B6As5N (P31m)

This crystal was built from AlN (P63mc) by replacing 83.3% of the N by P in an ordered pattern, then replacing Al by B, then replacing P by As.

Method
VASP relaxed the cell in PBE, with PBE PAW potentials (B, N, As), a 520 eV cutoff, Gaussian smearing of 0.02 eV. That geometry also served for the hybrid HSE06@PBE (GPAW). A copy was also relaxed with the machine-learned potential MACE-MPA-0+D3(BJ).

Computing times, on virtual CPUs of a shared server
Method | k-points | One run
PBE (VASP) | 6×6×5 | not given
HSE06@PBE (GPAW) | 3×3×3 | 1.7 min on 2 CPUs
MACE-MPA-0+D3(BJ) | n/a | under 1 s on 1 CPU
One run is the wall time to compute the 12-atom cell from scratch, at fixed geometry with those k-points, plus any analysis of its bands, orbitals and charges, which differs between methods.

In PBE, the conduction edge lies off the points of symmetry and was only roughly located, which at times puts the electron mass 10% or more off.

Structure
The crystal is trigonal (P31m). Its primitive cell in fractional coordinates:
a, b, c = 5.643, 5.643, 5.376 Å; α, β, γ = 90°, 90°, 120°
As 0.3333 0.0171 0.1207
As 0.0171 0.3333 0.1207
As 0.6496 0.6496 0.1207
As 0 0.6667 0.6273
As 0.6667 0 0.6273
N 0.3333 0.3333 0.6178
B 0.3333 0.0628 0.5127
B 0.0628 0.3333 0.5127
B 0.6038 0.6038 0.5127
B 0 0.6667 0.0107
B 0.6667 0 0.0107
B 0.3333 0.3333 0.9261

Stability
At 0 K, MACE-MPA-0+D3(BJ) finds no imaginary vibration in a supercell of 24 atoms.

Properties
Property | Method and value
Band gap (eV) | PBE gives 0.92, HSE06@PBE gives 1.62
Formation energy (eV/atom) | PBE gives 0.003, MACE-MPA-0+D3(BJ) gives −0.006
Volume per atom (Å³) | PBE gives 12.36, MACE-MPA-0+D3(BJ) gives 12.48
Bulk modulus (GPa) | MACE-MPA-0+D3(BJ) gives 150
Harmonic-mean electron mass (m_e) | PBE gives 0.339
Harmonic-mean hole mass (m_e) | PBE gives 0.34

In PBE the gap is indirect; the valence edge is mainly B p and As p; the conduction edge is mainly B s, B p and As d. The tight-binding model GFN1-xTB disagrees on the band gap, giving 2.06 eV.